Relaxed structures from a DFT study of interstitial W in MoS2 (P63/mmc)

They can include metastable forms and reference structures, such as a clean host or a free molecule. Learned potentials proposed many of the starting structures, and made any amorphous part.

A periodic cell (Mo18S36W, charge +1, net moment 3 μB), relaxed in DD-RSH-CAM:
{"group": "P-1", "cell": {"a": 9.52, "b": 9.52, "c": 12.436, "alpha": 90.0, "beta": 90.0, "gamma": 120.0}, "sites": [["Mo", "2i", 0.1102, 0.3866, 0.7557], ["Mo", "2i", 0.1112, 0.0554, 0.7546], ["Mo", "2i", 0.1142, 0.7278, 0.7609], ["Mo", "2i", 0.2233, 0.2789, 0.2474], ["Mo", "2i", 0.2237, 0.9473, 0.2443], ["Mo", "2i", 0.2238, 0.6137, 0.2438], ["Mo", "2i", 0.4443, 0.0559, 0.7543], ["Mo", "2i", 0.4447, 0.3889, 0.7533], ["Mo", "2i", 0.4454, 0.7216, 0.7522], ["S", "2i", 0.1044, 0.3882, 0.3662], ["S", "2i", 0.1121, 0.0558, 0.369], ["S", "2i", 0.1125, 0.7247, 0.1212], ["S", "2i", 0.1129, 0.7235, 0.3693], ["S", "2i", 0.1132, 0.0581, 0.1226], ["S", "2i", 0.1138, 0.3891, 0.121], ["S", "2i", 0.2147, 0.6122, 0.6338], ["S", "2i", 0.2213, 0.2774, 0.6309], ["S", "2i", 0.2215, 0.9443, 0.6322], ["S", "2i", 0.2226, 0.2777, 0.8778], ["S", "2i", 0.2244, 0.6105, 0.8786], ["S", "2i", 0.2248, 0.9502, 0.8805], ["S", "2i", 0.4444, 0.7222, 0.3693], ["S", "2i", 0.4446, 0.3883, 0.1237], ["S", "2i", 0.445, 0.0554, 0.3698], ["S", "2i", 0.4451, 0.3896, 0.3705], ["S", "2i", 0.4456, 0.7222, 0.1222], ["S", "2i", 0.4459, 0.0579, 0.1228], ["W", "1g", 0, 0.5, 0.5]]}
